Relaxed structures: MoSnO2

In MoSnO2, every Sn atom was replaced by Si, Ge or Pb. Each began in the structure of MoSnO2, and the atoms and the lattice relaxed within its symmetry.

MoSnO2 (P3m1), unstable to distortion according to a learned potential, relaxed in rev-vdW-DF2 (VASP):
{"group": "P3m1", "cell": {"a": 2.939, "c": 7.243}, "sites": [["Mo", "1b", "1/3", "2/3", 0.4828], ["O", "1a", 0, 0, 0.3041], ["O", "1c", "2/3", "1/3", 0.6582], ["Sn", "1a", 0, 0, 0.9873]]}

MoSnO2 (P3m1), unstable to distortion according to a learned potential, relaxed in LDA (Quantum ESPRESSO):
{"group": "P3m1", "cell": {"a": 2.888, "c": 7.118}, "sites": [["Mo", "1b", "1/3", "2/3", 0.483], ["O", "1a", 0, 0, 0.3028], ["O", "1c", "2/3", "1/3", 0.6605], ["Sn", "1a", 0, 0, 0.9861]]}

MoSiO2 (P3m1), unstable to distortion according to a learned potential, relaxed in rev-vdW-DF2 (VASP):
{"group": "P3m1", "cell": {"a": 2.759, "c": 7.008}, "sites": [["Mo", "1b", "1/3", "2/3", 0.479], ["O", "1a", 0, 0, 0.2685], ["O", "1c", "2/3", "1/3", 0.6665], ["Si", "1a", 0, 0, 0.0183]]}

MoSiO2 (P3m1), unstable to distortion according to a learned potential, relaxed in LDA (Quantum ESPRESSO):
{"group": "P3m1", "cell": {"a": 2.714, "c": 6.866}, "sites": [["Mo", "1b", "1/3", "2/3", 0.4796], ["O", "1a", 0, 0, 0.2681], ["O", "1c", "2/3", "1/3", 0.6695], ["Si", "1a", 0, 0, 0.0152]]}

MoGeO2 (P3m1), unstable to distortion according to a learned potential, relaxed in rev-vdW-DF2 (VASP):
{"group": "P3m1", "cell": {"a": 2.817, "c": 7.111}, "sites": [["Ge", "1a", 0, 0, 0.0021], ["Mo", "1b", "1/3", "2/3", 0.4802], ["O", "1a", 0, 0, 0.287], ["O", "1c", "2/3", "1/3", 0.663]]}

MoGeO2 (P3m1), unstable to distortion according to a learned potential, relaxed in LDA (Quantum ESPRESSO):
{"group": "P3m1", "cell": {"a": 2.769, "c": 6.976}, "sites": [["Ge", "1a", 0, 0, 0], ["Mo", "1b", "1/3", "2/3", 0.4808], ["O", "1a", 0, 0, 0.2857], ["O", "1c", "2/3", "1/3", 0.6659]]}

MoPbO2 (P3m1), unstable to distortion according to a learned potential, relaxed in rev-vdW-DF2 (VASP):
{"group": "P3m1", "cell": {"a": 3.009, "c": 7.378}, "sites": [["Mo", "1b", "1/3", "2/3", 0.4842], ["O", "1a", 0, 0, 0.3178], ["O", "1c", "2/3", "1/3", 0.6496], ["Pb", "1a", 0, 0, 0.9808]]}

MoPbO2 (P3m1), unstable to distortion according to a learned potential, relaxed in LDA (Quantum ESPRESSO):
{"group": "P3m1", "cell": {"a": 2.956, "c": 7.254}, "sites": [["Mo", "1b", "1/3", "2/3", 0.4844], ["O", "1a", 0, 0, 0.3164], ["O", "1c", "2/3", "1/3", 0.6515], ["Pb", "1a", 0, 0, 0.9801]]}

MoGeO2 (P3m1), held on the lattice of MoSnO2, relaxed in r2SCAN+rVV10 (VASP):
{"group": "P3m1", "cell": {"a": 2.923, "c": 7.196}, "sites": [["Ge", "1a", 0, 0, 0.0158], ["Mo", "1b", "1/3", "2/3", 0.4779], ["O", "1a", 0, 0, 0.2909], ["O", "1c", "2/3", "1/3", 0.6479]]}

MoGeO2 (P3m1), held on the lattice of MoSnO2, relaxed in rev-vdW-DF2 (VASP):
{"group": "P3m1", "cell": {"a": 2.939, "c": 7.244}, "sites": [["Ge", "1a", 0, 0, 0.0133], ["Mo", "1b", "1/3", "2/3", 0.4779], ["O", "1a", 0, 0, 0.2937], ["O", "1c", "2/3", "1/3", 0.6476]]}

MoGeO2 (P3m1), held on the lattice of MoSnO2, relaxed in LDA (Quantum ESPRESSO):
{"group": "P3m1", "cell": {"a": 2.888, "c": 7.119}, "sites": [["Ge", "1a", 0, 0, 0.0112], ["Mo", "1b", "1/3", "2/3", 0.4783], ["O", "1a", 0, 0, 0.2928], ["O", "1c", "2/3", "1/3", 0.6501]]}
